Relaxed structures: MgZn5O6

In MgZn5O6, a fraction x of the Zn atoms was replaced by Cd. Every composition used one cell of 12 atoms with 5 of these sites, and the atoms and the lattice relaxed.

MgCd5O6 (C2), relaxed in PBEsol (VASP):
{"group": "C2", "cell": {"a": 11.115, "b": 4.99, "c": 7.043, "beta": 108.21}, "sites": [["Cd", "2a", 0, 0.9928, 0], ["Cd", "4c", 0.1623, 0.5006, 0.825], ["Cd", "4c", 0.1679, 0.5027, 0.3403], ["Mg", "2b", 0, 0.9993, 0.5], ["O", "4c", 0.0027, 0.7707, 0.2708], ["O", "4c", 0.1532, 0.2267, 0.576], ["O", "4c", 0.1675, 0.2532, 0.0842]]}
